Relaxed structures: GaSBr

A uniaxial stress strained GaSBr along [010]. Positive strain is tensile. Indices refer to the conventional cell of the ordered crystal (Pmmn). The atoms and the rest of the lattice relaxed, so that the only stress is the imposed one.

GaSBr (Pmmn), relaxed in PBE+D3(BJ) (VASP):
{"group": "Pmmn", "origin": 2, "cell": {"a": 3.542, "b": 5.052, "c": 7.668}, "sites": [["Br", "2a", 0.25, 0.25, 0.3609], ["Ga", "2b", 0.25, 0.75, 0.8797], ["S", "2a", 0.25, 0.25, 0.9083]]}

GaSBr (Pmmn), -1.2% uniaxial strain along [010], relaxed in PBE+D3(BJ) (VASP):
{"group": "Pmmn", "origin": 2, "cell": {"a": 3.548, "b": 4.992, "c": 7.74}, "sites": [["Br", "2a", 0.25, 0.25, 0.3597], ["Ga", "2b", 0.25, 0.75, 0.8782], ["S", "2a", 0.25, 0.25, 0.9103]]}

GaSBr (Pmmn), -2.4% uniaxial strain along [010], relaxed in PBE+D3(BJ) (VASP):
{"group": "Pmmn", "origin": 2, "cell": {"a": 3.555, "b": 4.931, "c": 7.82}, "sites": [["Br", "2a", 0.25, 0.25, 0.3584], ["Ga", "2b", 0.25, 0.75, 0.8765], ["S", "2a", 0.25, 0.25, 0.9126]]}

GaSBr (Pmmn), -3.6% uniaxial strain along [010], relaxed in PBE+D3(BJ) (VASP):
{"group": "Pmmn", "origin": 2, "cell": {"a": 3.563, "b": 4.871, "c": 7.899}, "sites": [["Br", "2a", 0.25, 0.25, 0.3574], ["Ga", "2b", 0.25, 0.75, 0.8746], ["S", "2a", 0.25, 0.25, 0.9149]]}

GaSBr (Pmmn), -3.6% uniaxial strain along [010], other dimensions held, relaxed in PBE+D3(BJ) (VASP):
{"group": "Pmmn", "origin": 2, "cell": {"a": 3.542, "b": 4.871, "c": 7.666}, "sites": [["Br", "2a", 0.25, 0.25, 0.3657], ["Ga", "2b", 0.25, 0.75, 0.8727], ["S", "2a", 0.25, 0.25, 0.9107]]}
